Crystal record: BaCaZnSe3 (P1)

BaCaZnSe3 was derived from BaCaZnSe3 (Cmcm) by rearranging the Ca and Ba atoms into a pattern of space group P1.

We optimised the atoms and lattice with plane-wave r2SCAN in VASP. We then ran the hybrid HSE06 (VASP) on the result.

Computing times, on virtual CPUs of a shared Intel Xeon server
Method | k-points | One run
r2SCAN (VASP) | 3×3×3 | not given
r2SCAN (GPAW) | 3×3×3 | 98 min on 8 CPUs
HSE06 (VASP) | 2×2×2 | not given
One run is the wall time to compute the 24-atom cell from scratch, at fixed geometry with those k-points, plus any analysis of its bands, orbitals and charges, which differs between methods.

The crystal is triclinic (P1). Its primitive cell in extended XYZ format, in Å:
24
Lattice="-2.0876 6.88 0.1357 8.4458 0.0288 0.0115 -4.2374 -0.2524 -11.8962" pbc="T T T"
Ca 4.171 -0.178 -11.834
Ca 2.126 6.75 -5.843
Ca -0.005 3.063 -8.998
Ca -2.071 3.548 -2.813
Ba 2.188 6.824 0.091
Ba -0.006 -0.065 -5.885
Ba -4.238 3.327 -9.072
Ba 2.141 3.354 -2.608
Zn -2.155 0.242 -8.985
Zn 2.099 0.347 -8.929
Zn 4.261 6.325 -2.814
Zn 0.004 6.395 -2.777
Se -1.984 5.639 -8.76
Se 2.038 5.724 -8.78
Se 4.286 0.938 -3.139
Se -0.111 1.009 -2.795
Se 4.201 4.797 -4.699
Se 0.074 4.842 -4.638
Se -2.178 1.789 -7.132
Se 2.148 1.886 -7.05
Se -2.136 1.723 -10.947
Se 2.089 1.798 -10.891
Se 4.469 4.858 -0.862
Se -0.186 4.928 -0.831

Property | Method and value
Band gap (eV) | r2SCAN gives 2.26, HSE06 gives 2.74
Formation energy (eV/atom) | r2SCAN gives −1.740
Volume per atom (Å³) | r2SCAN gives 28.81
Harmonic-mean electron mass (m_e) | r2SCAN gives 0.274

In r2SCAN the gap is direct in this ordered cell; the valence edge is mainly Se p; the conduction edge is mainly Zn s and Se s.

At 0 K, the machine-learned potential MACE-MPA-0 finds no imaginary vibration at the zone centre. In r2SCAN another ordering, of space group P21/m, lies 98 meV/atom lower.